Relaxed structures: SiSn

Biaxial strain was applied to SiSn in the (10-10) plane. Positive strain is tensile. The atoms and the rest of the lattice relaxed, so that the only stress is the imposed one.

SiSn (P3m1), relaxed in PBEsol:
{"group": "P3m1", "cell": {"a": 4.198, "c": 10.535}, "sites": [["Si", "1a", 0, 0, 0.7673], ["Si", "1b", "1/3", "2/3", 0.8261], ["Si", "1c", "2/3", "1/3", 0.1585], ["Sn", "1a", 0, 0, 0.5216], ["Sn", "1b", "1/3", "2/3", 0.0737], ["Sn", "1c", "2/3", "1/3", 0.4028]]}

SiSn (P3m1), relaxed in r2SCAN:
{"group": "P3m1", "cell": {"a": 4.229, "c": 10.536}, "sites": [["Si", "1a", 0, 0, 0.7649], ["Si", "1b", "1/3", "2/3", 0.8271], ["Si", "1c", "2/3", "1/3", 0.1594], ["Sn", "1a", 0, 0, 0.5188], ["Sn", "1b", "1/3", "2/3", 0.0755], ["Sn", "1c", "2/3", "1/3", 0.4043]]}

SiSn (P3m1), -1.2% biaxial strain in the (10-10) plane, relaxed in PBEsol:
{"group": "Cm", "cell": {"a": 7.352, "b": 4.148, "c": 10.409, "beta": 90.34}, "sites": [["Si", "2a", 0.0015, 0, 0.7682], ["Si", "2a", 0.1653, 0.5, 0.1578], ["Si", "2a", 0.3327, 0, 0.8252], ["Sn", "2a", 0.168, 0.5, 0.4033], ["Sn", "2a", 0.334, 0, 0.0742], ["Sn", "2a", 0.4984, 0.5, 0.5213]]}

SiSn (P3m1), -1.2% biaxial strain in the (10-10) plane, relaxed in r2SCAN:
{"group": "Cm", "cell": {"a": 7.393, "b": 4.178, "c": 10.409, "beta": 90.28}, "sites": [["Si", "2a", 0.0011, 0, 0.7659], ["Si", "2a", 0.1653, 0.5, 0.1586], ["Si", "2a", 0.3332, 0, 0.8263], ["Sn", "2a", 0.1682, 0.5, 0.4046], ["Sn", "2a", 0.3338, 0, 0.0758], ["Sn", "2a", 0.4985, 0.5, 0.5187]]}

SiSn (P3m1), +1.2% biaxial strain in the (10-10) plane, relaxed in PBEsol:
{"group": "Cm", "cell": {"a": 7.197, "b": 4.249, "c": 10.661, "beta": 90.35}, "sites": [["Si", "2a", 0.0012, 0, 0.7664], ["Si", "2a", 0.1658, 0.5, 0.8268], ["Si", "2a", 0.3322, 0, 0.1592], ["Sn", "2a", 0.1675, 0.5, 0.0735], ["Sn", "2a", 0.3349, 0, 0.4024], ["Sn", "2a", 0.4985, 0.5, 0.5218]]}

SiSn (P3m1), +1.2% biaxial strain in the (10-10) plane, relaxed in r2SCAN:
{"group": "Cm", "cell": {"a": 7.251, "b": 4.28, "c": 10.662, "beta": 90.29}, "sites": [["Si", "2a", 0.0011, 0, 0.7646], ["Si", "2a", 0.1661, 0.5, 0.8274], ["Si", "2a", 0.3322, 0, 0.1598], ["Sn", "2a", 0.1675, 0.5, 0.075], ["Sn", "2a", 0.3348, 0, 0.4039], ["Sn", "2a", 0.4983, 0.5, 0.5193]]}

SiSn (P3m1), +2.4% biaxial strain in the (10-10) plane, relaxed in PBEsol:
{"group": "Cm", "cell": {"a": 7.141, "b": 4.299, "c": 10.788, "beta": 90.62}, "sites": [["Si", "2a", 0.0019, 0, 0.7656], ["Si", "2a", 0.1653, 0.5, 0.8274], ["Si", "2a", 0.3313, 0, 0.1597], ["Sn", "2a", 0.1682, 0.5, 0.0734], ["Sn", "2a", 0.3361, 0, 0.4022], ["Sn", "2a", 0.4972, 0.5, 0.5217]]}

SiSn (P3m1), +2.4% biaxial strain in the (10-10) plane, relaxed in r2SCAN:
{"group": "Cm", "cell": {"a": 7.188, "b": 4.331, "c": 10.789, "beta": 90.55}, "sites": [["Si", "2a", 0.0017, 0, 0.7644], ["Si", "2a", 0.1656, 0.5, 0.8277], ["Si", "2a", 0.3314, 0, 0.1602], ["Sn", "2a", 0.1684, 0.5, 0.0746], ["Sn", "2a", 0.3363, 0, 0.4034], ["Sn", "2a", 0.4967, 0.5, 0.5198]]}

SiSn (P3m1), +2.4% biaxial strain in the (10-10) plane, other dimensions held, relaxed in PBEsol:
{"group": "Cm", "cell": {"a": 7.272, "b": 4.299, "c": 10.788, "beta": 90.0}, "sites": [["Si", "2a", 0.0013, 0, 0.7653], ["Si", "2a", 0.1661, 0.5, 0.8275], ["Si", "2a", 0.3319, 0, 0.1595], ["Sn", "2a", 0.1677, 0.5, 0.0741], ["Sn", "2a", 0.3352, 0, 0.4029], ["Sn", "2a", 0.4978, 0.5, 0.5207]]}

SiSn (P3m1), +2.4% biaxial strain in the (10-10) plane, other dimensions held, relaxed in r2SCAN:
{"group": "Cm", "cell": {"a": 7.325, "b": 4.331, "c": 10.788, "beta": 90.0}, "sites": [["Si", "2a", 0.001, 0, 0.7635], ["Si", "2a", 0.1665, 0.5, 0.828], ["Si", "2a", 0.3321, 0, 0.1602], ["Sn", "2a", 0.1677, 0.5, 0.0756], ["Sn", "2a", 0.335, 0, 0.4044], ["Sn", "2a", 0.4978, 0.5, 0.5183]]}
